NbSn2Te3SSe2 (Cm)

NbSn2Te3SSe2 was built from NbSn2S4Se2 (C2/m; itself made from SnS2 by substitution) by replacing 75% of the S by Te in an ordered pattern.

How was it computed?
r2SCAN+D3(BJ): meta-GGA DFT (our DFT code), gave the structure
HSE06+D3(BJ): hybrid DFT (our DFT code), at the r2SCAN+D3(BJ) geometry

Computing times, on virtual CPUs of a shared AMD EPYC server
Method | k-points | One run
r2SCAN+D3(BJ) (our DFT code) | 8×8×4 | 4.3 min on 1 CPU
r2SCAN+D3(BJ) (VASP) | 8×8×4 | not given
r2SCAN (our DFT code) | 8×8×4 | 2.9 min on 1 CPU
HSE06+D3(BJ) (our DFT code) | 8×8×4 | 2.6 min on 12 CPUs
One run is the wall time to compute the 9-atom cell from scratch, at fixed geometry with those k-points, plus any analysis of its bands, orbitals and charges, which differs between methods.

The formation energy's elemental references include the S8 molecule. HSE06+D3(BJ) tends to make a metal's bands too wide and its moments too large, so a GGA is often nearer to measurement. The density of states is a broadened average over interpolated bands, and can be 20% or more from the value at the Fermi level itself.

Where are the atoms?
The crystal is monoclinic (Cm). Its primitive cell in JSON:
{"lattice_angstrom": [[0.0, -3.8604, 0.0], [-7.2462, 1.9302, -0.0659], [2.6874, 0.0, -9.263]], "species": ["Te", "Te", "Te", "S", "Se", "Se", "Nb", "Sn", "Sn"], "fractional": [[0.3751, 0.7502, 0.4885], [0.3177, 0.6353, 0.8678], [0.6681, 0.3362, 0.1365], [0.6337, 0.2674, 0.5293], [0.0251, 0.0502, 0.7607], [0.9697, 0.9393, 0.2212], [0.0266, 0.0531, 0.4863], [0.3208, 0.6416, 0.1766], [0.6633, 0.3266, 0.8331]]}

What does the calculation predict?
Method | Formation energy (eV/atom) | Volume per atom (Å³) | Density of states within 0.4 eV of E_F (states/eV per atom)
r2SCAN+D3(BJ) | −0.439 | 28.87 | 0.32
HSE06+D3(BJ) | n/a | n/a | 0.21

It has no band gap in r2SCAN+D3(BJ), and the states at the Fermi level are mainly Te p and Nb d. It has none in HSE06+D3(BJ) either. rVV10 in our DFT code disagrees on the density of states within 0.4 eV of E_F, giving 0.51 states/eV per atom.

What is known of its stability?
Its r2SCAN+D3(BJ) energy of mixing from NbSn2S4Se2 and NbSn2Te4Se2 in the C2/m structure is −14 meV/atom.